Trigonal Zr2Ti3 from first principles

The starting structure is that of Ti (Im-3m), with 2/5 of the Ti replaced by Zr in one ordered arrangement.

PBEsol: plane-wave DFT (VASP), gave the structure
PET-OMat-S: machine-learned potential, relaxed for itself

Computing times, on virtual CPUs of a shared server
Method | k-points | One run
PBEsol (VASP) | 10×10×10 | 4.1 min on 1 CPU
revTPSS (VASP) | 10×10×10 | 6.7 min on 2 CPUs
PET-OMat-S | n/a | under 1 s on 1 CPU
One run is the wall time to compute the 5-atom cell from scratch, at fixed geometry with those k-points, plus any analysis of its bands, orbitals and charges, which differs between methods.

A machine-learned potential finds that this structure, once disturbed, distorts and gains at least 102 meV per atom. The density of states is a broadened average over interpolated bands, and can be 20% or more from the value at the Fermi level itself.

The crystal is trigonal (R-3m). Its primitive cell in fractional coordinates:
a, b, c = 5.605, 5.605, 5.605 Å; α, β, γ = 49.37°, 49.37°, 49.37°
Ti 0.3934 0.3934 0.3934
Ti 0 0 0
Ti 0.6066 0.6066 0.6066
Zr 0.7928 0.7928 0.7928
Zr 0.2072 0.2072 0.2072

Property | Method and value
Formation energy (eV/atom) | PBEsol gives 0.125, PET-OMat-S gives 0.141
Volume per atom (Å³) | PBEsol gives 18.64, PET-OMat-S gives 19.42
Density of states at E_F (states/eV per atom) | PBEsol gives 1.86

It has no band gap in PBEsol, and the states at the Fermi level are mainly Ti d and Zr d.

At 0 K, PET-OMat-S finds it unstable, with imaginary vibration at the zone centre (down to 99i cm⁻¹). In PBEsol it is unstable against its elements.